Relaxed structures: YbNi2

One point defect at a time was put into YbNi2: Ni vacancy; Yb-on-Ni antisite; Ni-on-Yb antisite. The perfect cell has 24 atoms. Its lattice was held, and the atoms relaxed.

YbNi2 (Fd-3m), relaxed in PBEsol (our DFT code):
{"group": "Fd-3m", "origin": 2, "cell": {"a": 7.001}, "sites": [["Ni", "16c", 0, 0, 0], ["Yb", "8b", 0.125, 0.125, 0.625]]}

YbNi2 (Fd-3m), relaxed in r2SCAN (VASP):
{"group": "Fd-3m", "origin": 2, "cell": {"a": 6.939}, "sites": [["Ni", "16c", 0, 0, 0], ["Yb", "8b", 0.125, 0.125, 0.625]]}

A neutral Ni vacancy in YbNi2 (Fd-3m), 24-atom cell, relaxed in PBEsol (our DFT code):
{"group": "R-3m", "cell": {"a": 9.9, "c": 12.126}, "sites": [["Ni", "9e", 0, 0.5, 0], ["Ni", "18g", 0, 0.2518, 0.5], ["Ni", "18h", 0.0824, 0.1648, 0.1721], ["Yb", "6c", 0, 0, 0.3767], ["Yb", "18h", 0.004, 0.502, 0.625]]}

A neutral Ni vacancy in YbNi2 (Fd-3m), 24-atom cell, relaxed in r2SCAN (VASP):
{"group": "R-3m", "cell": {"a": 9.813, "c": 12.018}, "sites": [["Ni", "9e", 0, 0.5, 0], ["Ni", "18g", 0, 0.2528, 0.5], ["Ni", "18h", 0.0819, 0.1637, 0.1736], ["Yb", "6c", 0, 0, 0.378], ["Yb", "18h", 0.0044, 0.5022, 0.6253]]}

A neutral Yb-on-Ni antisite in YbNi2 (Fd-3m), 24-atom cell, relaxed in PBEsol (our DFT code):
{"group": "R-3m", "cell": {"a": 9.9, "c": 12.126}, "sites": [["Ni", "9e", 0, 0.5, 0], ["Ni", "18g", 0, 0.2499, 0.5], ["Ni", "18h", 0.0868, 0.1735, 0.1721], ["Yb", "3a", 0, 0, 0], ["Yb", "6c", 0, 0, 0.3788], ["Yb", "18h", 0.0132, 0.5066, 0.376]]}

A neutral Yb-on-Ni antisite in YbNi2 (Fd-3m), 24-atom cell, relaxed in r2SCAN (VASP):
{"group": "R-3m", "cell": {"a": 9.813, "c": 12.018}, "sites": [["Ni", "9e", 0, 0.5, 0], ["Ni", "18g", 0, 0.2516, 0.5], ["Ni", "18h", 0.0852, 0.1705, 0.1721], ["Yb", "3a", 0, 0, 0], ["Yb", "6c", 0, 0, 0.3817], ["Yb", "18h", 0.0166, 0.5083, 0.3763]]}

A neutral Ni-on-Yb antisite in YbNi2 (Fd-3m), 24-atom cell, spin-polarized, relaxed in PBEsol (our DFT code):
{"group": "P-43m", "cell": {"a": 7.001}, "sites": [["Ni", "1b", 0.5, 0.5, 0.5], ["Ni", "4e", 0.1242, 0.1242, 0.8758], ["Ni", "12i", 0.1291, 0.3761, 0.6239], ["Yb", "3d", 0, 0, 0.5], ["Yb", "4e", 0.2636, 0.2636, 0.2636]]}

A neutral Ni-on-Yb antisite in YbNi2 (Fd-3m), 24-atom cell, spin-polarized, relaxed in r2SCAN (VASP) (doubtful):
{"group": "P-43m", "cell": {"a": 6.939}, "sites": [["Ni", "1b", 0.5, 0.5, 0.5], ["Ni", "4e", 0.1244, 0.1244, 0.8756], ["Ni", "12i", 0.1315, 0.3776, 0.6224], ["Yb", "3d", 0, 0, 0.5], ["Yb", "4e", 0.2624, 0.2624, 0.2624]]}
